BaSrNi6 (R-3m)

This crystal was built from BaNi3 (R-3m) by making a 1 + 1 superlattice of Ba and Sr (0001) planes.

Method
The geometry is from PBEsol (VASP, 520 eV cutoff) under symmetry constraints. Single-point runs followed with r2SCAN (VASP) and MS-PBEl (VASP). Values from the machine-learned potential PET-OMat-S follow a separate relaxation.

Computing times, on virtual CPUs of a shared AMD EPYC server
Method | k-points | One run
PBEsol (VASP) | 9×9×9 | 90 s on 8 CPUs
r2SCAN (VASP) | 9×9×9 | 6.3 min on 4 CPUs
MS-PBEl (VASP) | 9×9×9 | 6.7 min on 4 CPUs
PET-OMat-S | n/a | under 1 s on 1 CPU
One run is the wall time to compute the 8-atom cell from scratch, at fixed geometry with those k-points, plus any analysis of its bands, orbitals and charges, which differs between methods.

The properties listed below are for a state with no moment on Ni. MS-PBEl is a meta-GGA “made simple”, meant for molecules on metals. The density of states is a broadened average over interpolated bands, and can be 20% or more from the value at the Fermi level itself.

Structure
The crystal is trigonal (R-3m). Its primitive cell in POSCAR format:
BaSrNi6
1.0
4.0405 0 0
-2.0202 3.4992 0
-2.0202 1.1664 10.2445
Ni Sr Ba
6 1 1
Direct
0.7473 0.2527 0.242
0.2527 0.7473 0.758
0.0906 0.9094 0.2718
0.5928 0.4072 0.7785
0.4072 0.5928 0.2215
0.9094 0.0906 0.7282
0 0 0
0.5 0.5 0.5

Stability
At 0 K, PET-OMat-S finds no imaginary vibration in a supercell of 32 atoms.

Properties
Property | Method and value
Formation energy (eV/atom) | PBEsol gives −0.019, PET-OMat-S gives −0.022
Volume per atom (Å³) | PBEsol gives 18.11, PET-OMat-S gives 18.92
Bulk modulus (GPa) | PET-OMat-S gives 70
Density of states within 0.4 eV of E_F (states/eV per atom) | PBEsol gives 1.28, r2SCAN gives 1.12, MS-PBEl gives 1.15

It has no band gap in PBEsol, and the states at the Fermi level are mainly Ni d.